Relaxed structures: Zr2Pd4ZnAl

One point defect at a time was put into Zr2Pd4ZnAl: Al vacancy; Zr-on-Al antisite; Zn vacancy. The perfect cell has 72 atoms. Its lattice was held, and the atoms relaxed.

Zr2Pd4ZnAl (P-3m1), relaxed in r2SCAN+D3(BJ):
{"group": "P-3m1", "cell": {"a": 4.26, "c": 8.527}, "sites": [["Al", "1b", 0, 0, 0.5], ["Pd", "2d", "1/3", "2/3", 0.0874], ["Pd", "2d", "1/3", "2/3", 0.4141], ["Zn", "1a", 0, 0, 0], ["Zr", "2d", "1/3", "2/3", 0.7512]]}

A neutral Al vacancy in Zr2Pd4ZnAl (P-3m1), 72-atom cell, relaxed in r2SCAN:
{"group": "R-3m", "cell": {"a": 12.847, "c": 25.709}, "sites": [["Al", "6c", 0, 0, 0.3313], ["Al", "18f", 0, 0.3328, 0], ["Pd", "18h", 0.1093, 0.2187, 0.9713], ["Pd", "18h", 0.1105, 0.5553, 0.1957], ["Pd", "18h", 0.1105, 0.2211, 0.8624], ["Pd", "18h", 0.1109, 0.5554, 0.9715], ["Pd", "18h", 0.1109, 0.5555, 0.8627], ["Pd", "18h", 0.111, 0.222, 0.6378], ["Zn", "3b", 0, 0, 0.5], ["Zn", "6c", 0, 0, 0.1696], ["Zn", "18g", 0, 0.3336, 0.5], ["Zr", "18h", 0.1072, 0.5536, 0.4165], ["Zr", "18h", 0.1104, 0.2208, 0.0837], ["Zr", "18h", 0.1111, 0.5556, 0.0836]]}

A neutral Al vacancy in Zr2Pd4ZnAl (P-3m1), 72-atom cell, relaxed in PBEsol:
{"group": "R-3m", "cell": {"a": 12.787, "c": 25.437}, "sites": [["Al", "6c", 0, 0, 0.3309], ["Al", "18f", 0, 0.3324, 0], ["Pd", "18h", 0.1088, 0.2177, 0.9715], ["Pd", "18h", 0.1104, 0.2209, 0.8623], ["Pd", "18h", 0.1105, 0.5553, 0.1957], ["Pd", "18h", 0.1107, 0.5553, 0.8627], ["Pd", "18h", 0.1108, 0.5554, 0.9716], ["Pd", "18h", 0.1111, 0.2221, 0.638], ["Zn", "3b", 0, 0, 0.5], ["Zn", "6c", 0, 0, 0.1705], ["Zn", "18g", 0, 0.3336, 0.5], ["Zr", "18h", 0.1068, 0.5534, 0.4168], ["Zr", "18h", 0.1103, 0.2205, 0.084], ["Zr", "18h", 0.111, 0.222, 0.4172]]}

A neutral Zr-on-Al antisite in Zr2Pd4ZnAl (P-3m1), 72-atom cell, relaxed in r2SCAN:
{"group": "R-3m", "cell": {"a": 12.847, "c": 25.709}, "sites": [["Al", "6c", 0, 0, 0.3327], ["Al", "18f", 0, 0.3347, 0], ["Pd", "18h", 0.1057, 0.5529, 0.6383], ["Pd", "18h", 0.1097, 0.2195, 0.6382], ["Pd", "18h", 0.1105, 0.221, 0.5289], ["Pd", "18h", 0.1109, 0.5554, 0.9712], ["Pd", "18h", 0.1109, 0.5555, 0.5299], ["Pd", "18h", 0.111, 0.5555, 0.8623], ["Zn", "3b", 0, 0, 0.5], ["Zn", "6c", 0, 0, 0.1653], ["Zn", "18g", 0, 0.3335, 0.5], ["Zr", "3a", 0, 0, 0], ["Zr", "18h", 0.1043, 0.5522, 0.7522], ["Zr", "18h", 0.1098, 0.2195, 0.7518], ["Zr", "18h", 0.1108, 0.2217, 0.4172]]}

A neutral Zr-on-Al antisite in Zr2Pd4ZnAl (P-3m1), 72-atom cell, relaxed in PBEsol:
{"group": "R-3m", "cell": {"a": 12.787, "c": 25.437}, "sites": [["Al", "6c", 0, 0, 0.3327], ["Al", "18f", 0, 0.3347, 0], ["Pd", "18h", 0.1056, 0.5528, 0.6385], ["Pd", "18h", 0.1098, 0.2195, 0.6383], ["Pd", "18h", 0.1106, 0.2212, 0.5289], ["Pd", "18h", 0.1108, 0.5554, 0.53], ["Pd", "18h", 0.1109, 0.5554, 0.9713], ["Pd", "18h", 0.1111, 0.5555, 0.8624], ["Zn", "3b", 0, 0, 0.5], ["Zn", "6c", 0, 0, 0.1653], ["Zn", "18g", 0, 0.3335, 0.5], ["Zr", "3a", 0, 0, 0], ["Zr", "18h", 0.1051, 0.5526, 0.7523], ["Zr", "18h", 0.1098, 0.2196, 0.7519], ["Zr", "18h", 0.1109, 0.2217, 0.4175]]}

A neutral Zn vacancy in Zr2Pd4ZnAl (P-3m1), 72-atom cell, relaxed in r2SCAN:
{"group": "R-3m", "cell": {"a": 12.847, "c": 25.709}, "sites": [["Al", "3b", 0, 0, 0.5], ["Al", "6c", 0, 0, 0.1678], ["Al", "18g", 0, 0.3327, 0.5], ["Pd", "18h", 0.1074, 0.2148, 0.029], ["Pd", "18h", 0.1101, 0.555, 0.3624], ["Pd", "18h", 0.1108, 0.5554, 0.4714], ["Pd", "18h", 0.1109, 0.2218, 0.4714], ["Pd", "18h", 0.1109, 0.2219, 0.1381], ["Pd", "18h", 0.111, 0.5555, 0.0291], ["Zn", "6c", 0, 0, 0.3333], ["Zn", "18f", 0, 0.3318, 0], ["Zr", "18h", 0.1076, 0.5538, 0.251], ["Zr", "18h", 0.1106, 0.2211, 0.9168], ["Zr", "18h", 0.1108, 0.5554, 0.9172]]}

A neutral Zn vacancy in Zr2Pd4ZnAl (P-3m1), 72-atom cell, relaxed in PBEsol:
{"group": "R-3m", "cell": {"a": 12.787, "c": 25.437}, "sites": [["Al", "3b", 0, 0, 0.5], ["Al", "6c", 0, 0, 0.168], ["Al", "18g", 0, 0.3327, 0.5], ["Pd", "18h", 0.107, 0.214, 0.029], ["Pd", "18h", 0.1102, 0.5551, 0.3624], ["Pd", "18h", 0.1108, 0.5554, 0.4715], ["Pd", "18h", 0.1109, 0.2218, 0.4715], ["Pd", "18h", 0.1109, 0.2218, 0.1382], ["Pd", "18h", 0.111, 0.5555, 0.0291], ["Zn", "6c", 0, 0, 0.3334], ["Zn", "18f", 0, 0.3316, 0], ["Zr", "18h", 0.1073, 0.5536, 0.2513], ["Zr", "18h", 0.1106, 0.5553, 0.9176], ["Zr", "18h", 0.1108, 0.2215, 0.9171]]}

A neutral Zn vacancy in Zr2Pd4ZnAl (P-3m1), 72-atom cell, relaxed in r2SCAN+D3(BJ):
{"group": "R-3m", "cell": {"a": 12.779, "c": 25.582}, "sites": [["Al", "3b", 0, 0, 0.5], ["Al", "6c", 0, 0, 0.168], ["Al", "18g", 0, 0.3327, 0.5], ["Pd", "18h", 0.1071, 0.2142, 0.029], ["Pd", "18h", 0.11, 0.555, 0.3624], ["Pd", "18h", 0.1108, 0.5554, 0.4713], ["Pd", "18h", 0.1109, 0.2218, 0.4712], ["Pd", "18h", 0.1109, 0.5555, 0.0291], ["Pd", "18h", 0.1109, 0.2219, 0.138], ["Zn", "6c", 0, 0, 0.3334], ["Zn", "18f", 0, 0.3316, 0], ["Zr", "18h", 0.1076, 0.5538, 0.251], ["Zr", "18h", 0.1105, 0.221, 0.9168], ["Zr", "18h", 0.1109, 0.5554, 0.9172]]}
